HfRhPdSn (F-43m)

This crystal was derived from HfRhNiSn (F-43m) by replacing Ni by Pd.

The geometry is from PBEsol (our DFT code, 420 eV cutoff) under symmetry constraints. Values from the hybrid HSE06 (our DFT code) follow a separate relaxation.

Computing times, on virtual CPUs of a shared AMD EPYC server
Method | k-points | One run
PBEsol (our DFT code) | 10×10×10 | 26 s on 1 CPU
r2SCAN (our DFT code) | 10×10×10 | 20 s on 1 CPU
r2SCAN-L (VASP) | 10×10×10 | not given
HSE06 (our DFT code) | 8×8×8 | 42 s on 4 CPUs
HISS (our DFT code) | 8×8×8 | 35 s on 4 CPUs
One run is the wall time to compute the 4-atom cell from scratch, at fixed geometry with those k-points, plus any analysis of its bands, orbitals and charges, which differs between methods.

PBEsol: This metal's shear constants change too much with the k-mesh or smearing to give. The plasma energy is the unscreened one, from the bands' slopes on the Fermi surface, which was sampled on a fine grid of its own, and not on the k-mesh. It is not the plasmon's energy, which is shifted by transitions between bands. Among metals that have been measured, Drude fits to optical data mostly come within 10% of such values for simple and noble metals. They are up to about 40% lower for transition metals and their compounds, and lower still for strongly correlated ones. Spin-orbit coupling can matter with Hf: in tests on metals with 5d elements, it lowered the plasma energy by 5% typically and 17% at most. The product ρλ of resistivity and mean free path follows from the Fermi surface alone, which was sampled on a fine grid of its own, and not on the k-mesh. It assumes one mean free path λ for all electrons, and gives neither ρ nor λ by itself. The smaller it is, the less resistivity a thin film's or wire's surfaces add. As a guide to real films it is rough: among metals that have been measured, fits to resistivity against thickness match it for some, and are larger for most, at times tenfold. Spin-orbit coupling can matter with Hf: in tests on W and Pt, it raised ρλ by 10 to 25%. HSE06 tends to make a metal's bands too wide and its moments too large, so a GGA is often nearer to measurement.

The crystal is cubic (F-43m). Its primitive cell in POSCAR format:
HfRhPdSn
1.0
0 3.2369 3.2369
3.2369 0 3.2369
3.2369 3.2369 0
Pd Rh Sn Hf
1 1 1 1
Direct
0.75 0.75 0.75
0.25 0.25 0.25
0.5 0.5 0.5
0 0 0

Method | Formation energy (eV/atom) | Volume per atom (Å³) | Drude plasma energy (mean over directions), in eV | Resistivity times mean free path, ρλ (mean over directions), in 10⁻¹⁶ Ω m²
PBEsol | −0.741 | 16.96 | 3.80 | 14.3
HSE06 | −0.913 | 17.19 | n/a | n/a

It has no band gap in PBEsol. It has none in HSE06 or HISS either.

At 0 K, PBEsol finds an imaginary vibration in a supercell of 256 atoms, which may only come from too few k-points.